Crystal record: Ru5Cu (P-6m2)

This crystal was derived from Ru5Pt (P-6m2; itself made from Ru by substitution) by replacing Pt by Cu.

How was it computed?
Our DFT code relaxed the cell in r2SCAN, with our DFT code's soft PAW datasets, plane waves to 500 eV, Gaussian smearing of 0.1 eV. A copy was also relaxed with PBEsol (our DFT code).

Computing times, on virtual CPUs of a shared AMD EPYC server
Method | k-points | One run
r2SCAN (our DFT code) | 16×16×3 | 69 s on 1 CPU
PBEsol (our DFT code) | 16×16×3 | 36 s on 1 CPU
r2SCAN+rVV10 (our DFT code) | 16×16×3 | 36 s on 1 CPU
OFR2 (VASP) | 16×16×3 | not given
HSE06 (our DFT code) | 13×13×3 | 60 s on 6 CPUs
HISS+SOC (our DFT code) | 13×13×3 | 2.8 min on 16 CPUs
One run is the wall time to compute the 6-atom cell from scratch, at fixed geometry with those k-points, plus any analysis of its bands, orbitals and charges, which differs between methods.

The plasma energy is the unscreened one, from the bands' slopes on the Fermi surface, which was sampled on a fine grid of its own, and not on the k-mesh. It is not the plasmon's energy, which is shifted by transitions between bands. Among metals that have been measured, Drude fits to optical data mostly come within 10% of such values for simple and noble metals. They are up to about 40% lower for transition metals and their compounds, and lower still for strongly correlated ones. The mean over directions is a root mean square, and can be far from the value in any one direction: here the values in the basal plane and along c differ by a factor of up to 1.6. The resistivity is only the part that phonons cause in a perfect, ordered crystal, by the Boltzmann equation with harmonic phonons and no thermal expansion. In tests, half of 74 compounds measured 1.1 to 2 times r2SCAN's value, or 1.2 to 2.1 times PBEsol's, in part from their defects. A quarter measured more, carbides often several times as much, and a few about a third less than was computed. The mean over directions is the inverse of the mean conductivity, and is near a polycrystal's value.

What does the calculation predict?
Property | r2SCAN | PBEsol
Formation energy (eV/atom) | 0.090 | 0.090
Volume per atom (Å³) | 13.31 | 13.14
Resistivity from phonons at 300 K (mean over directions), in μΩ cm | 12.4 | 11.4
Drude plasma energy (mean over directions), in eV | 6.74 | 6.69

It has no band gap in r2SCAN, and the states at the Fermi level are mainly Ru d. It has none in HSE06 or HISS+SOC either.

What is known of its stability?
At 0 K, r2SCAN finds no imaginary vibration in a supercell of 300 atoms. In r2SCAN it is unstable against its elements.

Where are the atoms?
The crystal is hexagonal (P-6m2). Its primitive cell in JSON:
{"lattice_angstrom": [[2.6911, 0.0, 0.0], [-1.3456, 2.3306, 0.0], [0.0, 0.0, 12.7377]], "species": ["Ru", "Ru", "Ru", "Ru", "Ru", "Cu"], "fractional": [[0.3333, 0.6667, 0.6685], [0.6667, 0.3333, 0.831], [0.3333, 0.6667, 0.0], [0.6667, 0.3333, 0.169], [0.3333, 0.6667, 0.3315], [0.6667, 0.3333, 0.5]]}